Computed properties of TmVO4 (I41/a)

The starting structure is a calculated one from the Open Quantum Materials Database.

Our DFT code relaxed the cell in PBEsol, with our DFT code's soft PAW datasets, plane waves to 420 eV, Gaussian smearing of 0.02 eV. That geometry also served for optB86b-vdW+U+SOC (VASP; U = 4 eV on V d, U = 6 eV on Tm f). A copy was also relaxed with the machine-learned potential PET-OMat-S.

Computing times, on virtual CPUs of a shared AMD EPYC server
Method | k-points | One run
PBEsol (our DFT code) | 5×5×5 | 48 s on 4 CPUs
optB86b-vdW+U+SOC (VASP) | 5×5×5 | not given
r2SCAN (VASP) | 5×5×5 | not given
TM (VASP) | 5×5×5 | not given
HSE06 (our DFT code) | 3×3×3 | 6.5 min on 2 CPUs
PET-OMat-S | n/a | under 1 s on 1 CPU
One run is the wall time to compute the 12-atom cell from scratch, at fixed geometry with those k-points, plus any analysis of its bands, orbitals and charges, which differs between methods.

PBEsol: Without U the 4f levels lie too near the Fermi level. optB86b-vdW+U+SOC: An open 4f shell can settle in one of several states; under U, a partly filled d shell can settle in a state that isn't the lowest; the spins' axis needn't be the easy one; the orbital moments and any gap depend on which of an open shell's states the run finds, which needn't be the lowest. The spins were started parallel, and another order may lie lower.

Property | PBEsol | optB86b-vdW+U+SOC | PET-OMat-S
Band gap (eV) | 0.00 | 2.64 | n/a
Formation energy (eV/atom) | −2.857 | n/a | n/a
Spin moment per atom (μB) | 0.33 | 0.29 | n/a
Volume per atom (Å³) | 11.37 | n/a | 11.79

It has no band gap in PBEsol.

A sample of this composition has been made, with a cell that fits I41/amd (quoted by Errandonea et al., 2018).

At 0 K, PET-OMat-S finds no imaginary vibration in a supercell of 48 atoms.

The crystal is tetragonal (I41/a). Its primitive cell in POSCAR format:
TmVO4
1.0
0 -4.9853 0
-4.9853 0 0
2.4926 -2.4926 -5.4887
O V Tm
8 2 2
Direct
0.1637 0.433 0.1648
0.5863 0.317 0.3352
0.0182 0.5863 0.6648
0.7318 0.1637 0.8352
0.6715 0.7318 0.1648
0.0785 0.0182 0.3352
0.317 0.0785 0.6648
0.433 0.6715 0.8352
0.25 0.25 0.5
0.5 0.5 0
0.75 0.75 0.5
0 0 0